Relaxed structures: Ta2O5

A uniaxial stress strained Ta2O5 along [010]. Positive strain is tensile. The atoms and the rest of the lattice relaxed, so that the only stress is the imposed one.

Ta2O5 (Pmm2), -1.6% uniaxial strain along [010], relaxed in PBE (VASP):
{"group": "Pmm2", "cell": {"a": 3.864, "b": 7.298, "c": 6.273}, "sites": [["O", "1a", 0, 0, 0.1194], ["O", "1b", 0, 0.5, 0.8665], ["O", "1c", 0.5, 0, 0.4339], ["O", "1d", 0.5, 0.5, 0.5632], ["O", "2g", 0, 0.1758, 0.7019], ["O", "2g", 0, 0.301, 0.3278], ["O", "2h", 0.5, 0.2686, 0.0202], ["Ta", "1a", 0, 0, 0.463], ["Ta", "1b", 0, 0.5, 0.5311], ["Ta", "2g", 0, 0.2513, 0.9986]]}

Ta2O5 (Pmm2), -0.8% uniaxial strain along [010], relaxed in PBE (VASP):
{"group": "Pmm2", "cell": {"a": 3.865, "b": 7.357, "c": 6.252}, "sites": [["O", "1a", 0, 0, 0.1193], ["O", "1b", 0, 0.5, 0.8677], ["O", "1c", 0.5, 0, 0.4345], ["O", "1d", 0.5, 0.5, 0.5628], ["O", "2g", 0, 0.1753, 0.7017], ["O", "2g", 0, 0.3022, 0.3274], ["O", "2h", 0.5, 0.2675, 0.0193], ["Ta", "1a", 0, 0, 0.4643], ["Ta", "1b", 0, 0.5, 0.5304], ["Ta", "2g", 0, 0.2512, 0.9991]]}

Ta2O5 (Pmm2), +0.8% uniaxial strain along [010], relaxed in PBE (VASP):
{"group": "Pmm2", "cell": {"a": 3.868, "b": 7.476, "c": 6.21}, "sites": [["O", "1a", 0, 0, 0.1203], ["O", "1b", 0, 0.5, 0.8714], ["O", "1c", 0.5, 0, 0.4362], ["O", "1d", 0.5, 0.5, 0.5627], ["O", "2g", 0, 0.1753, 0.7004], ["O", "2g", 0, 0.3062, 0.3254], ["O", "2h", 0.5, 0.264, 0.0163], ["Ta", "1a", 0, 0, 0.4678], ["Ta", "1b", 0, 0.5, 0.5299], ["Ta", "2g", 0, 0.2509, 0.0007]]}

Ta2O5 (Pmm2), +1.6% uniaxial strain along [010], relaxed in PBE (VASP):
{"group": "Pmm2", "cell": {"a": 3.873, "b": 7.535, "c": 6.189}, "sites": [["O", "1a", 0, 0, 0.1268], ["O", "1b", 0, 0.5, 0.8805], ["O", "1c", 0.5, 0, 0.4412], ["O", "1d", 0.5, 0.5, 0.5675], ["O", "2g", 0, 0.1814, 0.6945], ["O", "2g", 0, 0.3153, 0.3188], ["O", "2h", 0.5, 0.2524, 0.0073], ["Ta", "1a", 0, 0, 0.4741], ["Ta", "1b", 0, 0.5, 0.534], ["Ta", "2g", 0, 0.2501, 0.0044]]}

Ta2O5 (Pmm2), +1.6% uniaxial strain along [010], other dimensions held, relaxed in PBE (VASP):
{"group": "Pmm2", "cell": {"a": 3.866, "b": 7.535, "c": 6.231}, "sites": [["O", "1a", 0, 0, 0.1212], ["O", "1b", 0, 0.5, 0.8729], ["O", "1c", 0.5, 0, 0.4373], ["O", "1d", 0.5, 0.5, 0.5634], ["O", "2g", 0, 0.1752, 0.7002], ["O", "2g", 0, 0.3088, 0.3237], ["O", "2h", 0.5, 0.2621, 0.015], ["Ta", "1a", 0, 0, 0.4708], ["Ta", "1b", 0, 0.5, 0.5284], ["Ta", "2g", 0, 0.2507, 0.0011]]}
